Relaxed structures: Ca4Mg

One point defect at a time was put into Ca4Mg: Mg vacancy; Ca vacancy; Mg-on-Ca antisite. The perfect cell has 25 atoms. Its lattice was held, and the atoms relaxed.

Ca4Mg (I4/m), relaxed in PBEsol:
{"group": "I4/m", "cell": {"a": 9.592, "c": 3.995}, "sites": [["Ca", "8h", 0.081, 0.2754, 0.5], ["Mg", "2a", 0, 0, 0]]}

Ca4Mg (I4/m), relaxed in r2SCAN+D3(BJ)-ATM:
{"group": "I4/m", "cell": {"a": 9.695, "c": 4.033}, "sites": [["Ca", "8h", 0.0799, 0.2747, 0.5], ["Mg", "2a", 0, 0, 0]]}

A neutral Mg vacancy in Ca4Mg (I4/m), 25-atom cell, relaxed in r2SCAN:
{"group": "I4/m", "cell": {"a": 9.757, "c": 20.306}, "sites": [["Ca", "8h", 0.0692, 0.2737, 0.5], ["Ca", "16i", 0.0807, 0.2658, 0.0985], ["Ca", "16i", 0.0813, 0.2796, 0.3016], ["Mg", "4e", 0, 0, 0.2082], ["Mg", "4e", 0, 0, 0.3954]]}

A neutral Mg vacancy in Ca4Mg (I4/m), 25-atom cell, relaxed in PBEsol:
{"group": "I4/m", "cell": {"a": 9.592, "c": 19.975}, "sites": [["Ca", "8h", 0.0706, 0.2752, 0.5], ["Ca", "16i", 0.0817, 0.2667, 0.0984], ["Ca", "16i", 0.0823, 0.2808, 0.3016], ["Mg", "4e", 0, 0, 0.2082], ["Mg", "4e", 0, 0, 0.396]]}

A neutral Mg vacancy in Ca4Mg (I4/m), 25-atom cell, relaxed in r2SCAN+D3(BJ)-ATM:
{"group": "I4/m", "cell": {"a": 9.695, "c": 20.165}, "sites": [["Ca", "8h", 0.0687, 0.274, 0.5], ["Ca", "16i", 0.0806, 0.2655, 0.0983], ["Ca", "16i", 0.0815, 0.2801, 0.3017], ["Mg", "4e", 0, 0, 0.2085], ["Mg", "4e", 0, 0, 0.3953]]}

A neutral Ca vacancy in Ca4Mg (I4/m), 25-atom cell, relaxed in r2SCAN:
24
Lattice="-9.7569 0 0 0 -9.7569 0 -4.8785 4.8785 10.1532" pbc="T T T"
Mg -0.119 -9.558 0
Ca -1.985 -5.691 0
Ca -7.55 -3.902 0
Ca -4.083 -2.502 0
Mg -5.021 -5.523 1.68
Ca -8.796 -6.947 2.009
Ca -10.482 -2.577 1.979
Ca -6.992 -0.572 1.96
Ca -2.907 0.836 1.981
Mg -9.76 0.157 3.878
Ca -2.26 -5.678 4.023
Ca -7.455 -4.082 4.026
Ca -4.13 -2.258 3.968
Ca -5.673 -7.536 4.338
Ca -10.552 -2.658 5.815
Ca -7.138 -0.799 6.131
Ca -12.333 0.797 6.128
Ca -9.008 2.621 6.185
Mg -4.881 -4.721 6.275
Ca -3.917 -2.068 8.144
Ca -11.871 -5.45 8.193
Ca -7.786 -4.042 8.172
Ca -5.604 2.301 8.174
Mg -9.9 -0.645 8.473

A neutral Ca vacancy in Ca4Mg (I4/m), 25-atom cell, relaxed in PBEsol:
24
Lattice="-9.5916 0 0 0 -9.5916 0 -4.7958 4.7958 9.9877" pbc="T T T"
Mg -0.127 -9.405 0
Ca -1.938 -5.609 0
Ca -7.434 -3.809 0
Ca -4.007 -2.455 0
Mg -4.944 -5.437 1.653
Ca -10.321 -2.552 1.949
Ca -6.857 -0.561 1.924
Ca -2.885 0.828 1.941
Ca -8.614 -6.816 1.966
Mg -9.596 0.158 3.805
Ca -4.051 -2.207 3.909
Ca -2.208 -5.596 3.953
Ca -7.338 -3.999 3.959
Ca -5.586 -7.422 4.274
Ca -10.381 -2.626 5.714
Ca -7.003 -0.8 6.035
Ca -12.134 0.797 6.029
Ca -8.846 2.589 6.079
Mg -4.801 -4.638 6.183
Ca -7.681 -3.968 8.047
Ca -13.41 -2.02 8.022
Ca -5.525 2.244 8.038
Ca -11.653 -5.357 8.064
Mg -9.74 -0.642 8.334

A neutral Ca vacancy in Ca4Mg (I4/m), 25-atom cell, relaxed in r2SCAN+D3(BJ)-ATM:
24
Lattice="-9.6952 0 0 0 -9.6952 0 -4.8476 4.8476 10.0824" pbc="T T T"
Mg -0.122 -9.493 0
Ca -1.97 -5.661 0
Ca -7.498 -3.865 0
Ca -4.053 -2.494 0
Mg -4.998 -5.512 1.663
Ca -6.937 -0.551 1.939
Ca -8.731 -6.892 1.991
Ca -10.413 -2.566 1.963
Ca -2.904 0.829 1.962
Mg -9.699 0.162 3.84
Ca -4.106 -2.244 3.938
Ca -2.244 -5.644 3.993
Ca -7.408 -4.055 3.999
Ca -5.638 -7.492 4.317
Ca -10.486 -2.644 5.765
Ca -7.092 -0.796 6.09
Ca -12.255 0.793 6.084
Ca -8.954 2.603 6.144
Mg -4.852 -4.686 6.242
Ca -11.784 -5.399 8.143
Ca -7.752 -4.019 8.12
Ca -13.578 -2.044 8.092
Ca -5.565 2.282 8.119
Mg -9.845 -0.664 8.42

A neutral Mg-on-Ca antisite in Ca4Mg (I4/m), 25-atom cell, relaxed in r2SCAN:
25
Lattice="-9.7569 0 0 0 -9.7569 0 -4.8785 4.8785 10.1532" pbc="T T T"
Mg -0.139 -9.72 0
Mg -5.722 -7.511 0
Ca -2.154 -5.707 0
Ca -7.509 -4.088 0
Ca -4.05 -2.287 0
Mg -4.874 -5.063 1.93
Ca -7.024 -0.657 1.936
Ca -8.888 -7.063 1.979
Ca -10.508 -2.67 2.007
Ca -2.841 0.833 1.981
Ca -4.097 -2.27 4.01
Mg -9.77 0.037 3.966
Ca -5.673 -7.529 4.096
Ca -2.172 -5.662 4.092
Ca -7.543 -4.084 4.063
Ca -10.552 -2.651 6.058
Ca -7.051 -0.783 6.061
Ca -12.422 0.794 6.09
Ca -8.975 2.608 6.144
Mg -4.891 -4.841 6.187
Ca -5.63 2.209 8.147
Ca -11.903 -5.536 8.217
Ca -7.72 -4.045 8.172
Ca -4.009 -2.185 8.175
Mg -9.752 -0.184 8.223

A neutral Mg-on-Ca antisite in Ca4Mg (I4/m), 25-atom cell, relaxed in PBEsol:
25
Lattice="-9.5916 0 0 0 -9.5916 0 -4.7958 4.7958 9.9877" pbc="T T T"
Mg -0.125 -9.56 0
Mg -5.635 -7.407 0
Ca -2.107 -5.614 0
Ca -7.396 -3.997 0
Ca -3.977 -2.238 0
Ca -8.726 -6.932 1.947
Mg -4.794 -4.964 1.91
Ca -6.895 -0.658 1.91
Ca -2.796 0.824 1.948
Ca -10.344 -2.639 1.976
Ca -4.02 -2.217 3.946
Mg -9.601 0.035 3.905
Ca -5.587 -7.416 4.034
Ca -2.129 -5.578 4.019
Ca -7.425 -4.007 3.994
Ca -10.383 -2.62 5.953
Ca -6.925 -0.782 5.969
Ca -12.221 0.789 5.994
Ca -8.815 2.579 6.042
Mg -4.805 -4.761 6.082
Ca -7.592 -3.972 8.039
Ca -3.931 -2.136 8.041
Ca -5.548 2.157 8.012
Ca -11.691 -5.454 8.078
Mg -9.59 -0.169 8.078

A neutral Mg-on-Ca antisite in Ca4Mg (I4/m), 25-atom cell, relaxed in r2SCAN+D3(BJ)-ATM:
25
Lattice="-9.6952 0 0 0 -9.6952 0 -4.8476 4.8476 10.0824" pbc="T T T"
Mg -0.14 -9.659 0
Mg -5.687 -7.468 0
Ca -2.134 -5.671 0
Ca -7.466 -4.062 0
Ca -4.024 -2.267 0
Mg -4.841 -5.03 1.915
Ca -6.977 -0.653 1.922
Ca -8.831 -7.017 1.965
Ca -10.442 -2.657 1.993
Ca -2.826 0.831 1.967
Mg -9.708 0.035 3.94
Ca -7.499 -4.057 4.034
Ca -4.07 -2.253 3.981
Ca -5.638 -7.485 4.064
Ca -2.155 -5.626 4.064
Ca -10.486 -2.638 6.019
Ca -7.003 -0.779 6.018
Ca -12.346 0.79 6.049
Mg -4.861 -4.812 6.143
Ca -8.918 2.595 6.101
Ca -7.674 -4.017 8.116
Ca -3.984 -2.169 8.117
Ca -5.595 2.191 8.089
Ca -11.825 -5.501 8.16
Mg -9.689 -0.182 8.167
